Crystal record: K3Li3PAs (R3m)

The starting structure is that of K3Cu3P2 (R-3m), with Cu replaced by Li and half of the P replaced by As in one ordered arrangement.

Method
We optimised the atoms and lattice with plane-wave PBEsol in VASP, keeping the symmetry. We then ran G0W0@PBE (VASP) on the result. For comparison we relaxed it with the machine-learned potential PET-MAD-S 1.6.

Computing times, on virtual CPUs of a shared server
Method | k-points | One run
PBEsol (VASP) | 5×5×5 | not given
r2SCAN (GPAW) | 5×5×5 | 4 min on 2 CPUs
HSE06@PBE (GPAW) | 3×3×3 | 86 s on 2 CPUs
G0W0@PBE (VASP) | 2×2×2 | not given
PET-MAD-S 1.6 | n/a | under 1 s on 1 CPU
One run is the wall time to compute the 8-atom cell from scratch, at fixed geometry with those k-points, plus any analysis of its bands, orbitals and charges, which differs between methods.

The G0W0@PBE gap is rough, as its k-mesh is coarse. The formation energy's elemental references include orthorhombic P.

Structure
The crystal is trigonal (R3m). Its primitive cell in POSCAR format:
K3Li3PAs
1.0
-2.9282 5.0717 0
-2.9282 -5.0717 0
2.9282 -1.6906 7.2293
Li P K As
3 1 3 1
Direct
0.9929 0.4964 0.9956
0.4992 0.0027 0.9956
0.4992 0.4964 0.9956
0.5064 0.2532 0.7596
0.209 0.1045 0.3135
0.0008 0.5004 0.5013
0.7979 0.8989 0.6968
0.4947 0.7473 0.242

Properties
Property | Method and value
Band gap (eV) | PBEsol gives 1.06, G0W0@PBE gives 1.78
Formation energy (eV/atom) | PBEsol gives −0.452, PET-MAD-S 1.6 gives −0.582
Volume per atom (Å³) | PBEsol gives 26.84, PET-MAD-S 1.6 gives 27.39
Bulk modulus (GPa) | PET-MAD-S 1.6 gives 19
Harmonic-mean electron mass (m_e) | PBEsol gives 0.197

In PBEsol the gap is indirect; the valence edge is mainly As p and P p; the conduction edge is mainly K s, As s and P s.

Stability
At 0 K, PBEsol finds no imaginary vibration at the zone centre, though PET-MAD-S 1.6 finds a vibration that is very soft or unstable.